Relaxed structures: La3Mn2Sb3O14

In La3Mn2Sb3O14, one Mn atom in 4 (8-fold site) was replaced by Fe, Cu or Bi. All runs used one cell of 44 atoms, in which the atoms and the lattice relaxed.

La3Mn2Sb3O14 (R-3m), spin-polarized, relaxed in HSE06:
{"group": "R-3m", "cell": {"a": 7.553, "c": 17.747}, "sites": [["La", "9d", 0, 0.5, 0.5], ["Mn", "3a", 0, 0, 0], ["Mn", "3b", 0, 0, 0.5], ["O", "6c", 0, 0, 0.113], ["O", "18h", 0.038, 0.519, 0.1082], ["O", "18h", 0.0723, 0.5361, 0.3518], ["Sb", "9e", 0, 0.5, 0]]}

Fe substituting for Mn (8-fold site) in La3Mn2Sb3O14 (R-3m), 1 in 4, spin-polarized, relaxed in r2SCAN:
{"group": "R-3m", "cell": {"a": 7.564, "c": 35.487}, "sites": [["Fe", "3a", 0, 0, 0], ["La", "18h", 0.0001, 0.5, 0.7497], ["Mn", "3b", 0, 0, 0.5], ["Mn", "6c", 0, 0, 0.2499], ["O", "6c", 0, 0, 0.055], ["O", "6c", 0, 0, 0.4437], ["O", "18h", 0.0395, 0.5197, 0.4457], ["O", "18h", 0.0407, 0.5204, 0.9457], ["O", "18h", 0.0713, 0.5356, 0.824], ["O", "18h", 0.0718, 0.5359, 0.3237], ["Sb", "9d", 0, 0.5, 0.5], ["Sb", "9e", 0, 0.5, 0]]}

Fe substituting for Mn (8-fold site) in La3Mn2Sb3O14 (R-3m), 1 in 4, spin-polarized, relaxed in PBEsol:
{"group": "R-3m", "cell": {"a": 7.559, "c": 35.213}, "sites": [["Fe", "3a", 0, 0, 0], ["La", "18h", 0.0001, 0.5001, 0.2502], ["Mn", "3b", 0, 0, 0.5], ["Mn", "6c", 0, 0, 0.25], ["O", "6c", 0, 0, 0.0547], ["O", "6c", 0, 0, 0.4438], ["O", "18h", 0.041, 0.5205, 0.4449], ["O", "18h", 0.0424, 0.5212, 0.945], ["O", "18h", 0.0689, 0.5345, 0.8232], ["O", "18h", 0.0696, 0.5348, 0.323], ["Sb", "9d", 0, 0.5, 0.5], ["Sb", "9e", 0, 0.5, 0]]}

Cu substituting for Mn (8-fold site) in La3Mn2Sb3O14 (R-3m), 1 in 4, spin-polarized, relaxed in r2SCAN:
{"group": "R-3m", "cell": {"a": 7.56, "c": 35.338}, "sites": [["Cu", "3a", 0, 0, 0], ["La", "18h", 0.001, 0.5005, 0.749], ["Mn", "3b", 0, 0, 0.5], ["Mn", "6c", 0, 0, 0.25], ["O", "6c", 0, 0, 0.0546], ["O", "6c", 0, 0, 0.4434], ["O", "18h", 0.0447, 0.5223, 0.4456], ["O", "18h", 0.0468, 0.5234, 0.9456], ["O", "18h", 0.0722, 0.5361, 0.8233], ["O", "18h", 0.0775, 0.5387, 0.3228], ["Sb", "9d", 0, 0.5, 0.5], ["Sb", "9e", 0, 0.5, 0]]}

Cu substituting for Mn (8-fold site) in La3Mn2Sb3O14 (R-3m), 1 in 4, spin-polarized, relaxed in PBEsol:
{"group": "R-3m", "cell": {"a": 7.541, "c": 35.119}, "sites": [["Cu", "3a", 0, 0, 0], ["La", "18h", 0.0015, 0.5008, 0.7489], ["Mn", "3b", 0, 0, 0.5], ["Mn", "6c", 0, 0, 0.25], ["O", "6c", 0, 0, 0.056], ["O", "6c", 0, 0, 0.4437], ["O", "18h", 0.0509, 0.5255, 0.445], ["O", "18h", 0.0526, 0.5263, 0.945], ["O", "18h", 0.0705, 0.5353, 0.8222], ["O", "18h", 0.0782, 0.5391, 0.3216], ["Sb", "9d", 0, 0.5, 0.5], ["Sb", "9e", 0, 0.5, 0]]}

Bi substituting for Mn (8-fold site) in La3Mn2Sb3O14 (R-3m), 1 in 4, spin-polarized, relaxed in r2SCAN:
{"group": "R-3m", "cell": {"a": 7.607, "c": 36.091}, "sites": [["Bi", "3a", 0, 0, 0], ["La", "18h", 0.0033, 0.5016, 0.2477], ["Mn", "3b", 0, 0, 0.5], ["Mn", "6c", 0, 0, 0.25], ["O", "6c", 0, 0, 0.0628], ["O", "6c", 0, 0, 0.4452], ["O", "18h", 0.0376, 0.5188, 0.9453], ["O", "18h", 0.0429, 0.5215, 0.4464], ["O", "18h", 0.0646, 0.5323, 0.3241], ["O", "18h", 0.0714, 0.5357, 0.8237], ["Sb", "9d", 0, 0.5, 0.5], ["Sb", "9e", 0, 0.5, 0]]}

Bi substituting for Mn (8-fold site) in La3Mn2Sb3O14 (R-3m), 1 in 4, spin-polarized, relaxed in PBEsol:
{"group": "R-3m", "cell": {"a": 7.595, "c": 35.845}, "sites": [["Bi", "3a", 0, 0, 0], ["La", "18h", 0.003, 0.5015, 0.2476], ["Mn", "3b", 0, 0, 0.5], ["Mn", "6c", 0, 0, 0.2498], ["O", "6c", 0, 0, 0.0633], ["O", "6c", 0, 0, 0.4453], ["O", "18h", 0.0409, 0.5205, 0.9449], ["O", "18h", 0.0451, 0.5225, 0.4455], ["O", "18h", 0.0615, 0.5307, 0.3231], ["O", "18h", 0.0689, 0.5345, 0.823], ["Sb", "9d", 0, 0.5, 0.5], ["Sb", "9e", 0, 0.5, 0]]}
